Trigonal CaCoPd2Ga4 from first principles

This crystal was derived from CaCoNi2Ga4 (R-3m) by replacing Ni by Pd.

Method
VASP relaxed the cell in PBEsol, with PBE PAW potentials (Ca_sv, Co, Ga_d, Pd), a 450 eV cutoff, Gaussian smearing of 0.1 eV. That geometry also served for r2SCAN (VASP). A copy was also relaxed with the machine-learned potential SevenNet-0.

Computing times, on virtual CPUs of a shared Intel Xeon server
Method | k-points | One run
PBEsol (VASP) | 11×11×11 | not given
r2SCAN (VASP) | 11×11×11 | not given
SevenNet-0 | n/a | under 1 s on 1 CPU
PBEsol+DMFT (w2dynamics) | 10×10×10 | 14 min on 8 CPUs
One run is the wall time to compute the 8-atom cell from scratch, at fixed geometry with those k-points, plus any analysis of its bands, orbitals and charges, which differs between methods. DMFT's k-points and times are for primitive cells, which can have fewer atoms, and one run covers its bands and all the iterations of its loop.

The density of states is a broadened average over interpolated bands, and can be 20% or more from the value at the Fermi level itself. The spins were started parallel, and another order may lie lower.

Structure
The crystal is trigonal (R-3m). Its primitive cell in extended XYZ format, in Å:
8
Lattice="-2.0824 0 3.6068 -2.0824 0 -3.6068 2.0824 -8.8123 1.2023" pbc="T T T"
Ca 0 0 0
Co 0 -4.406 2.405
Pd -2.082 -2.619 1.202
Pd 0 -6.193 0
Ga -2.082 -5.214 1.202
Ga 0 -3.599 0
Ga 0 -6.938 2.405
Ga -2.082 -1.874 -1.202

Properties
Property | PBEsol | SevenNet-0 | r2SCAN
Formation energy (eV/atom) | −0.517 | −0.519 | n/a
Spin moment per atom (μB) | 0.06 | n/a | 0.14
Volume per atom (Å³) | 16.55 | 17.08 | n/a
Bulk modulus (GPa) | n/a | 81 | n/a
Density of states at E_F (states/eV per atom) | 0.49 | n/a | 0.33

It has no band gap in PBEsol, and the states at the Fermi level are mainly Co d and Pd d. Dynamical mean-field theory (PBEsol+DMFT in w2dynamics; U = 7.3 eV and J = 0.88 eV on Co d; U = 5.1 eV and J = 0.7 eV on Pd d) describes the paramagnet at 600 K. Such results depend on U and J. The paramagnet is a Fermi liquid. It has a mass enhancement of 1.4 and no large unscreened d moment.

Stability
At 0 K, SevenNet-0 finds no imaginary vibration in a supercell of 32 atoms.